SrZnF4 (Cmc21)

This crystal was modelled from BaZnF4 (Cmc21) by replacing Ba by Sr.

Structure relaxed by r2SCAN in our DFT code. Also run on that structure: the hybrid HSE06@PBE (GPAW). Relaxed separately: PBEsol (our DFT code) and the machine-learned potential PET-MAD-S 1.6.

Computing times, on virtual CPUs of a shared Intel Xeon (Granite Rapids) server
Method | k-points | One run
r2SCAN (our DFT code) | 7×7×5 | 84 s on 1 CPU
r2SCAN (VASP) | 7×7×5 | not given
PBEsol (our DFT code) | 7×7×5 | 36 s on 1 CPU
r2SCAN+rVV10 (our DFT code) | 7×7×5 | 1.8 min on 1 CPU
HSE06@PBE (GPAW) | 4×4×3 | not given
PET-MAD-S 1.6 | n/a | under 1 s on 1 CPU
One run is the wall time to compute the 12-atom cell from scratch, at fixed geometry with those k-points, plus any analysis of its bands, orbitals and charges, which differs between methods.

Property | Method and value
Band gap (eV) | r2SCAN gives 5.14, HSE06@PBE gives 6.91, PBEsol gives 4.36
Formation energy (eV/atom) | r2SCAN gives −3.401, PBEsol gives −3.108, PET-MAD-S 1.6 gives −3.431
Volume per atom (Å³) | r2SCAN gives 13.67, PBEsol gives 13.65, PET-MAD-S 1.6 gives 13.67
Mean static permittivity | PBEsol gives 11.9
Bulk modulus (GPa) | PBEsol gives 71, PET-MAD-S 1.6 gives 72
Harmonic-mean electron mass (m_e) | r2SCAN gives 0.539, PBEsol gives 0.525
Long-wavelength refractive index | PBEsol gives 1.56
Shear modulus (GPa) | PBEsol gives 27, PET-MAD-S 1.6 gives 28

In r2SCAN the gap is indirect; the valence edge is mainly Zn d and F p; the conduction edge is mainly Zn s and F s.

At 0 K, PBEsol finds no imaginary vibration at the zone centre.

data_SrZnF4
_symmetry_space_group_name_H-M 'Cmc21'
_symmetry_Int_Tables_number 36
_cell_length_a 4.013
_cell_length_b 14.546
_cell_length_c 5.619
_cell_angle_alpha 90
_cell_angle_beta 90
_cell_angle_gamma 90
loop_
_atom_site_label
_atom_site_fract_x
_atom_site_fract_y
_atom_site_fract_z
F1 0 0.0856 0.5249
F2 0 0.4624 0.3493
F3 0 0.2966 0.1988
F4 0 0.6663 0.214
Zn1 0 0.585 0.4971
Sr1 0 0.1599 0.9445

Zn has 6 F at 1.97 to 2.10 Å.